Relaxed structures: La2Au3Cu

In La2Au3Cu, every Cu atom was replaced by Zn, Ag or Sb. Each began in the structure of La2Au3Cu, and the atoms and the lattice relaxed within its symmetry.

La2Au3Zn (Pmm2), relaxed in PBEsol:
{"group": "Pmm2", "cell": {"a": 3.68, "b": 4.62, "c": 8.073}, "sites": [["Au", "1c", 0.5, 0, 0.646], ["Au", "1d", 0.5, 0.5, 0.1805], ["Au", "1d", 0.5, 0.5, 0.8374], ["La", "1a", 0, 0, 0.9914], ["La", "1b", 0, 0.5, 0.5035], ["Zn", "1c", 0.5, 0, 0.3245]]}

La2Au3Ag (Pmm2), relaxed in PBEsol:
{"group": "Pmm2", "cell": {"a": 3.633, "b": 4.72, "c": 8.181}, "sites": [["Ag", "1c", 0.5, 0, 0.3289], ["Au", "1c", 0.5, 0, 0.6598], ["Au", "1d", 0.5, 0.5, 0.1676], ["Au", "1d", 0.5, 0.5, 0.8326], ["La", "1a", 0, 0, 0.9897], ["La", "1b", 0, 0.5, 0.5047]]}

La2Au3Sb (Pmm2), relaxed in r2SCAN:
{"group": "Pmm2", "cell": {"a": 4.004, "b": 4.606, "c": 8.386}, "sites": [["Au", "1c", 0.5, 0, 0.6631], ["Au", "1d", 0.5, 0.5, 0.1578], ["Au", "1d", 0.5, 0.5, 0.8339], ["La", "1a", 0, 0, 0.9882], ["La", "1b", 0, 0.5, 0.5078], ["Sb", "1c", 0.5, 0, 0.3324]]}

La2Au3Sb (Pmm2), relaxed in PBEsol:
{"group": "Pmm2", "cell": {"a": 3.76, "b": 4.667, "c": 8.318}, "sites": [["Au", "1c", 0.5, 0, 0.6641], ["Au", "1d", 0.5, 0.5, 0.1597], ["Au", "1d", 0.5, 0.5, 0.8324], ["La", "1a", 0, 0, 0.9831], ["La", "1b", 0, 0.5, 0.5136], ["Sb", "1c", 0.5, 0, 0.3304]]}

La2Au3Ag (Pmm2), held on the lattice of La2Au3Cu, relaxed in r2SCAN:
{"group": "Pmm2", "cell": {"a": 3.816, "b": 4.579, "c": 8.08}, "sites": [["Ag", "1c", 0.5, 0, 0.3299], ["Au", "1c", 0.5, 0, 0.6579], ["Au", "1d", 0.5, 0.5, 0.1667], ["Au", "1d", 0.5, 0.5, 0.8337], ["La", "1a", 0, 0, 0.9912], ["La", "1b", 0, 0.5, 0.504]]}

La2Au3Ag (Pmm2), held on the lattice of La2Au3Cu, relaxed in PBEsol:
{"group": "Pmm2", "cell": {"a": 3.721, "b": 4.552, "c": 8.008}, "sites": [["Ag", "1c", 0.5, 0, 0.3299], ["Au", "1c", 0.5, 0, 0.6585], ["Au", "1d", 0.5, 0.5, 0.1665], ["Au", "1d", 0.5, 0.5, 0.8334], ["La", "1a", 0, 0, 0.9917], ["La", "1b", 0, 0.5, 0.5033]]}
